Relaxed structures: Nb4N3

In Nb4N3, one Nb atom in 20 (5-fold site) was replaced by Na, Mn or Cd. All runs used one cell of 35 atoms, in which the atoms and the lattice relaxed.

Nb4N3 (I4/mmm), relaxed in r2SCAN+rVV10:
{"group": "I4/mmm", "cell": {"a": 4.387, "c": 8.603}, "sites": [["N", "2a", 0, 0, 0], ["N", "4d", 0, 0.5, 0.25], ["Nb", "4c", 0, 0.5, 0], ["Nb", "4e", 0, 0, 0.259]]}

Na substituting for Nb (5-fold site) in Nb4N3 (I4/mmm), 1 in 20, relaxed in r2SCAN:
{"group": "I4", "cell": {"a": 9.843, "c": 8.61}, "sites": [["N", "2a", 0, 0, 0.0084], ["N", "4b", 0, 0.5, 0.2487], ["N", "8c", 0.1001, 0.3002, 0.5007], ["N", "8c", 0.1029, 0.7961, 0.7496], ["N", "8c", 0.1032, 0.8025, 0.2491], ["Na", "2a", 0, 0, 0.7381], ["Nb", "2a", 0, 0, 0.2642], ["Nb", "4b", 0, 0.5, 0.4989], ["Nb", "8c", 0.0955, 0.3004, 0.2434], ["Nb", "8c", 0.0991, 0.299, 0.7585], ["Nb", "8c", 0.1017, 0.8023, 0.9982], ["Nb", "8c", 0.1039, 0.7934, 0.4991]]}

Na substituting for Nb (5-fold site) in Nb4N3 (I4/mmm), 1 in 20, relaxed in PBEsol:
{"group": "I4", "cell": {"a": 9.765, "c": 8.579}, "sites": [["N", "2a", 0, 0, 0.0049], ["N", "4b", 0, 0.5, 0.2494], ["N", "8c", 0.1001, 0.3005, 0.5], ["N", "8c", 0.1029, 0.7962, 0.7508], ["N", "8c", 0.1037, 0.802, 0.2504], ["Na", "2a", 0, 0, 0.7384], ["Nb", "2a", 0, 0, 0.256], ["Nb", "4b", 0, 0.5, 0.4993], ["Nb", "8c", 0.0953, 0.3003, 0.2487], ["Nb", "8c", 0.0987, 0.2989, 0.7518], ["Nb", "8c", 0.1019, 0.8022, 0.9994], ["Nb", "8c", 0.1031, 0.7944, 0.4998]]}

Na substituting for Nb (5-fold site) in Nb4N3 (I4/mmm), 1 in 20, relaxed in r2SCAN+rVV10:
{"group": "I4", "cell": {"a": 9.822, "c": 8.595}, "sites": [["N", "2a", 0, 0, 0.0082], ["N", "4b", 0, 0.5, 0.2487], ["N", "8c", 0.1001, 0.3003, 0.5007], ["N", "8c", 0.1028, 0.7964, 0.7496], ["N", "8c", 0.1032, 0.8024, 0.2491], ["Na", "2a", 0, 0, 0.7381], ["Nb", "2a", 0, 0, 0.2643], ["Nb", "4b", 0, 0.5, 0.4989], ["Nb", "8c", 0.0955, 0.3003, 0.2433], ["Nb", "8c", 0.0991, 0.2989, 0.7586], ["Nb", "8c", 0.1017, 0.8024, 0.9981], ["Nb", "8c", 0.1037, 0.7938, 0.4992]]}

Mn substituting for Nb (5-fold site) in Nb4N3 (I4/mmm), 1 in 20, spin-polarized, relaxed in r2SCAN:
{"group": "I4", "cell": {"a": 9.822, "c": 8.606}, "sites": [["Mn", "2a", 0, 0, 0.7339], ["N", "2a", 0, 0, 0.0028], ["N", "4b", 0, 0.5, 0.2494], ["N", "8c", 0.0999, 0.3002, 0.5003], ["N", "8c", 0.1003, 0.8011, 0.7506], ["N", "8c", 0.1019, 0.8017, 0.2501], ["Nb", "2a", 0, 0, 0.2614], ["Nb", "4b", 0, 0.5, 0.4994], ["Nb", "8c", 0.0968, 0.3006, 0.2417], ["Nb", "8c", 0.0995, 0.3004, 0.7588], ["Nb", "8c", 0.1014, 0.798, 0.5011], ["Nb", "8c", 0.1016, 0.8016, 0.9985]]}

Mn substituting for Nb (5-fold site) in Nb4N3 (I4/mmm), 1 in 20, spin-polarized, relaxed in PBEsol:
{"group": "I4", "cell": {"a": 9.735, "c": 8.564}, "sites": [["Mn", "2a", 0, 0, 0.7512], ["N", "2a", 0, 0, 0.9959], ["N", "4b", 0, 0.5, 0.2495], ["N", "8c", 0.099, 0.8035, 0.7501], ["N", "8c", 0.0998, 0.3, 0.4995], ["N", "8c", 0.1016, 0.801, 0.251], ["Nb", "2a", 0, 0, 0.2519], ["Nb", "4b", 0, 0.5, 0.4994], ["Nb", "8c", 0.0968, 0.3001, 0.2467], ["Nb", "8c", 0.0991, 0.3, 0.752], ["Nb", "8c", 0.1001, 0.8005, 0.5028], ["Nb", "8c", 0.1015, 0.8012, 0.9987]]}

Mn substituting for Nb (5-fold site) in Nb4N3 (I4/mmm), 1 in 20, spin-polarized, relaxed in r2SCAN+rVV10:
{"group": "I4", "cell": {"a": 9.803, "c": 8.59}, "sites": [["Mn", "2a", 0, 0, 0.7341], ["N", "2a", 0, 0, 0.0024], ["N", "4b", 0, 0.5, 0.2494], ["N", "8c", 0.0999, 0.3002, 0.5003], ["N", "8c", 0.1002, 0.8013, 0.7506], ["N", "8c", 0.1019, 0.8017, 0.2502], ["Nb", "2a", 0, 0, 0.2612], ["Nb", "4b", 0, 0.5, 0.4994], ["Nb", "8c", 0.0969, 0.3006, 0.2416], ["Nb", "8c", 0.0995, 0.3004, 0.7588], ["Nb", "8c", 0.1013, 0.7982, 0.5012], ["Nb", "8c", 0.1015, 0.8015, 0.9986]]}

Cd substituting for Nb (5-fold site) in Nb4N3 (I4/mmm), 1 in 20, relaxed in r2SCAN:
{"group": "I4", "cell": {"a": 9.872, "c": 8.618}, "sites": [["Cd", "2a", 0, 0, 0.6894], ["N", "2a", 0, 0, 0.0065], ["N", "4b", 0, 0.5, 0.2517], ["N", "8c", 0.1005, 0.3009, 0.5013], ["N", "8c", 0.1033, 0.803, 0.2508], ["N", "8c", 0.104, 0.7946, 0.7535], ["Nb", "2a", 0, 0, 0.2633], ["Nb", "4b", 0, 0.5, 0.0016], ["Nb", "8c", 0.095, 0.3007, 0.2432], ["Nb", "8c", 0.0994, 0.3023, 0.76], ["Nb", "8c", 0.1017, 0.803, 0.0006], ["Nb", "8c", 0.1054, 0.7906, 0.4991]]}

Cd substituting for Nb (5-fold site) in Nb4N3 (I4/mmm), 1 in 20, relaxed in PBEsol:
{"group": "I4", "cell": {"a": 9.796, "c": 8.585}, "sites": [["Cd", "2a", 0, 0, 0.6912], ["N", "2a", 0, 0, 0.0017], ["N", "4b", 0, 0.5, 0.252], ["N", "8c", 0.1003, 0.301, 0.5007], ["N", "8c", 0.1039, 0.8026, 0.2522], ["N", "8c", 0.1042, 0.7943, 0.7549], ["Nb", "2a", 0, 0, 0.2544], ["Nb", "4b", 0, 0.5, 0.0017], ["Nb", "8c", 0.0943, 0.3005, 0.2488], ["Nb", "8c", 0.0989, 0.3022, 0.7529], ["Nb", "8c", 0.102, 0.8027, 0.0017], ["Nb", "8c", 0.1048, 0.7916, 0.5002]]}

Cd substituting for Nb (5-fold site) in Nb4N3 (I4/mmm), 1 in 20, relaxed in r2SCAN+rVV10:
{"group": "I4", "cell": {"a": 9.852, "c": 8.603}, "sites": [["Cd", "2a", 0, 0, 0.69], ["N", "2a", 0, 0, 0.0062], ["N", "4b", 0, 0.5, 0.2516], ["N", "8c", 0.1005, 0.3009, 0.5013], ["N", "8c", 0.1033, 0.803, 0.2508], ["N", "8c", 0.1039, 0.7947, 0.7535], ["Nb", "2a", 0, 0, 0.2634], ["Nb", "4b", 0, 0.5, 0.0015], ["Nb", "8c", 0.0949, 0.3006, 0.2432], ["Nb", "8c", 0.0994, 0.3022, 0.76], ["Nb", "8c", 0.1017, 0.803, 0.0005], ["Nb", "8c", 0.1053, 0.7908, 0.4992]]}
